Relaxed structures: ScBiSb2Se2Te4

A uniaxial stress strained a sheet of ScBiSb2Se2Te4 along a shortest lattice vector. Positive strain is tensile. The atoms and the rest of the lattice relaxed, so that the only stress is the imposed one.

A sheet of ScBiSb2Se2Te4, -1.5% uniaxial strain along a shortest lattice vector, relaxed in PBE (VASP):
10
Lattice="4.1262 0 0 0 7.4268 0 0 0 20.0403" pbc="T T F"
Te 2.063 1.243 6.385
Te 0 5.05 6.38
Sb 0 7.411 8.032
Bi 2.063 3.778 8.32
Se 0 2.615 10.127
Se 2.063 6.05 10.169
Sc 0 4.863 11.64
Sb 2.063 1.267 12.106
Te 2.063 3.786 13.47
Te 0 7.238 13.572

A sheet of ScBiSb2Se2Te4, +1.5% uniaxial strain along a shortest lattice vector, relaxed in PBE (VASP):
10
Lattice="4.2518 0 0 0 7.3764 0 0 0 20.0403" pbc="T T F"
Te 2.126 1.173 6.431
Te 0 4.958 6.423
Sb 0 7.33 8.061
Bi 2.126 3.724 8.335
Se 0 2.609 10.13
Se 2.126 6.013 10.165
Sc 0 4.86 11.631
Sb 2.126 1.288 12.073
Te 2.126 3.81 13.43
Te 0 7.243 13.524

A sheet of ScBiSb2Se2Te4, +3% uniaxial strain along a shortest lattice vector, relaxed in PBE (VASP):
10
Lattice="4.3147 0 0 0 7.3519 0 0 0 20.0403" pbc="T T F"
Te 0 4.915 6.445
Te 2.157 1.138 6.455
Sb 0 7.291 8.077
Bi 2.157 3.698 8.342
Se 0 2.606 10.13
Se 2.157 5.995 10.163
Sc 0 4.857 11.626
Sb 2.157 1.299 12.057
Te 2.157 3.821 13.41
Te 0 7.245 13.499

A sheet of ScBiSb2Se2Te4, +3% uniaxial strain along a shortest lattice vector, other dimensions held, relaxed in PBE (VASP):
10
Lattice="4.3147 0 0 0 7.4018 0 0 0 20.0403" pbc="T T F"
Te 2.157 1.148 6.471
Te 0 4.967 6.453
Sb 0 7.343 8.086
Bi 2.157 3.731 8.343
Se 0 2.634 10.126
Se 2.157 6.023 10.167
Sc 0 4.882 11.625
Sb 2.157 1.306 12.046
Te 2.157 3.829 13.403
Te 0 7.294 13.482
